Crystal record: ScInN2 (C2/c)

This crystal was built from ScInN2 (C2/m; itself made from ScN by substitution) by rearranging the Sc and In atoms into a pattern of space group C2/c.

We optimised the atoms and lattice with plane-wave PBE in VASP, keeping the symmetry. For comparison we relaxed it with the machine-learned potential PET-MAD-S 1.6.

Computing times, on virtual CPUs of a shared server
Method | k-points | One run
PBE (VASP) | 5×4×5 | 3.7 min on 6 CPUs
PET-MAD-S 1.6 | n/a | under 1 s on 1 CPU
One run is the wall time to compute the 16-atom cell from scratch, at fixed geometry with those k-points, plus any analysis of its bands, orbitals and charges, which differs between methods.

The crystal is monoclinic (C2/c). Its primitive cell in POSCAR format:
ScInN2
1.0
0.9243 1.5988 5.3432
-5.6359 3.2705 -0.0037
-5.6582 -3.2593 -0.0043
N Sc In
8 4 4
Direct
0 0.9839 0
0.0073 0.5029 0.4944
0.9927 0.9973 0.5056
0 0.5041 0
0.4927 0.2471 0.5056
0.5 0.7661 0
0.5073 0.7527 0.4944
0.5 0.2459 0
0.2512 0.1248 0.7495
0.2488 0.6252 0.2505
0.7488 0.8743 0.2505
0.7512 0.8757 0.7495
0.7558 0.3728 0.7499
0.2442 0.1227 0.2501
0.2558 0.6273 0.7499
0.7442 0.3772 0.2501

Sc has 6 N at 2.24 to 2.32 Å; In has 6 N at 2.32 to 2.36 Å.

Band gap (eV): PBE gives 1.55
Formation energy (eV/atom): PBE gives −0.757, PET-MAD-S 1.6 gives −1.063
Volume per atom (Å³): PBE gives 12.31, PET-MAD-S 1.6 gives 11.94
Bulk modulus (GPa): PET-MAD-S 1.6 gives 193
Harmonic-mean electron mass (m_e): PBE gives 0.194
Harmonic-mean hole mass (m_e): PBE gives 0.71

In PBE the gap is indirect; the valence edge is mainly N p; the conduction edge is mainly In s and N s.

At 0 K, PET-MAD-S 1.6 finds no imaginary vibration at the zone centre.